Relaxed structures: Ba2FeNbO6

One point defect at a time was put into Ba2FeNbO6: O vacancy (next to 1 Fe and 1 Nb); Ar interstitial. The perfect cell has 30 atoms. Its lattice was held, and the atoms relaxed.

A neutral O vacancy (next to 1 Fe and 1 Nb) in Ba2FeNbO6 (P4/mmm), 30-atom cell, spin-polarized, not the ground state, relaxed in PBEsol (VASP):
{"group": "Cmm2", "cell": {"a": 5.633, "b": 16.9, "c": 8.204}, "sites": [["Ba", "2b", 0, 0.5, 0.2164], ["Ba", "2b", 0, 0.5, 0.7687], ["Ba", "4e", 0, 0.1686, 0.2239], ["Ba", "4e", 0, 0.1699, 0.7725], ["Fe", "2a", 0, 0, 0.9849], ["Fe", "4e", 0, 0.3336, 0.9984], ["Nb", "2a", 0, 0, 0.4849], ["Nb", "4e", 0, 0.3332, 0.5033], ["O", "2a", 0, 0, 0.2648], ["O", "4c", 0.25, 0.25, 0.0054], ["O", "4c", 0.25, 0.25, 0.4949], ["O", "4e", 0, 0.3317, 0.7398], ["O", "4e", 0, 0.3416, 0.2656], ["O", "8f", 0.2386, 0.0797, 0.9895], ["O", "8f", 0.244, 0.0814, 0.5189]]}

A neutral Ar interstitial in Ba2FeNbO6 (P4/mmm), 30-atom cell, spin-polarized, not the ground state, relaxed in PBEsol (VASP):
31
Lattice="3.9834 0 3.9834 0 8.2037 0 -7.9667 0 3.9834" pbc="T T T"
O -0.115 0.003 1.607
Ba -1.978 1.869 1.72
Ba -1.978 6.341 1.72
O 0.12 4.105 1.752
O -1.98 4.105 3.263
O -6.077 0.003 3.586
O 1.936 0.003 3.644
Fe -3.937 0.003 3.658
O -1.98 0.003 3.736
Fe -0.042 0.003 3.746
O -3.988 2.137 3.696
O -0.005 2.137 3.696
Nb -3.804 4.105 3.739
O -3.988 6.073 3.696
O -0.005 6.073 3.696
O -5.932 4.105 3.822
Nb 0.037 4.105 3.88
O 1.833 4.105 4.439
O -3.248 4.105 5.535
O -4.04 0.003 5.636
Ba -6.105 1.598 5.562
Ba -6.105 6.612 5.562
O 0.036 0.003 5.704
Ba -1.981 1.869 5.706
O -0.439 4.105 5.704
Ba -1.981 6.341 5.706
Ar -5.482 4.105 6.187
Fe -4.089 0.003 7.579
O -4.07 2.199 7.598
O -4.07 6.011 7.598
Nb -3.801 4.105 7.867
